Relaxed structures: AgTlSnF6

One point defect at a time was put into AgTlSnF6: Li interstitial; Ar interstitial. The perfect cell has 27 atoms. Its lattice was held, and the atoms relaxed.

A neutral Li interstitial in AgTlSnF6 (P312), 27-atom cell, spin-polarized, relaxed in r2SCAN (VASP):
28
Lattice="-3.0355 -5.2576 5.3527 6.071 0 5.3527 -3.0355 5.2576 5.3527" pbc="T T T"
F 1.995 0.406 3.333
F -1.115 2.179 3.589
F -0.793 -2.409 3.725
Tl -0.09 0.082 5.211
Ag -0.01 3.499 5.414
F 1.897 1.591 6.479
F -2.629 2.767 6.456
F -1.811 -3.027 6.624
F -2.598 -0.075 6.656
F 0.727 -1.648 7.109
F 4.251 0.171 7.125
Li -3.049 -1.783 7.498
Sn -0.215 -3.262 7.814
Sn -3.168 1.454 7.821
Sn 3.331 1.804 7.813
Ag -0.022 3.509 8.057
Ag 3.016 -1.75 8.321
F -1.368 1.536 8.671
F 2.367 3.322 8.667
F -1.348 -2.041 8.944
F -3.665 -0.096 8.998
F 1.302 -3.342 9.099
F 2.496 0.544 9.106
Tl -0.05 -0.086 10.559
F -2.347 0.856 11.84
F 1.309 -2.202 11.973
F 1.027 1.466 12.486
Tl 0.072 -0.004 15.915

A neutral Li interstitial in AgTlSnF6 (P312), 27-atom cell, spin-polarized, relaxed in PBEsol (Quantum ESPRESSO):
28
Lattice="-3.0067 -5.2078 5.4971 6.0134 0 5.4971 -3.0067 5.2078 5.4971" pbc="T T T"
F 2.029 0.351 3.497
F -1.11 2.125 3.661
F -0.842 -2.332 3.792
Tl -0.079 0.09 5.365
F -2.499 2.806 6.723
F 1.762 1.619 6.751
F -1.814 -3.091 6.879
F -2.485 -0.053 6.923
F 0.724 -1.7 7.216
F 4.152 0.199 7.227
Li -3.024 -1.773 7.688
Sn 3.249 1.791 8.045
Sn -0.191 -3.275 8.054
Sn -3.109 1.483 8.064
Ag -0.028 3.48 8.091
Ag 2.987 -1.732 8.35
F -1.335 1.606 8.983
F 2.27 3.27 8.968
F -1.296 -2.008 9.172
F -3.66 -0.055 9.243
F 1.352 -3.275 9.319
F 2.477 0.469 9.325
Tl -0.069 -0.074 10.859
Ag -3.011 -1.754 10.957
F -2.309 0.718 12.265
F 1.226 -2.116 12.364
F 1.074 1.482 12.743
Tl 0.068 -0.03 16.356

A neutral Ar interstitial in AgTlSnF6 (P312), 27-atom cell, relaxed in r2SCAN (VASP):
{"group": "R32", "cell": {"a": 10.515, "c": 16.058}, "sites": [["Ag", "3a", 0, 0, 0], ["Ag", "6c", 0, 0, 0.3017], ["Ar", "3b", 0, 0, 0.5], ["F", "18f", 0.0535, 0.2171, 0.9188], ["F", "18f", 0.0736, 0.4967, 0.9234], ["F", "18f", 0.09, 0.5374, 0.2898], ["Sn", "9d", 0, 0.3257, 0], ["Tl", "9e", 0, 0.6552, 0.5]]}

A neutral Ar interstitial in AgTlSnF6 (P312), 27-atom cell, relaxed in PBEsol (Quantum ESPRESSO):
{"group": "R32", "cell": {"a": 10.416, "c": 16.491}, "sites": [["Ag", "3a", 0, 0, 0], ["Ag", "6c", 0, 0, 0.3126], ["Ar", "3b", 0, 0, 0.5], ["F", "18f", 0.0651, 0.2227, 0.9229], ["F", "18f", 0.081, 0.5031, 0.9268], ["F", "18f", 0.0897, 0.5335, 0.2831], ["Sn", "9d", 0, 0.3269, 0], ["Tl", "9e", 0, 0.657, 0.5]]}
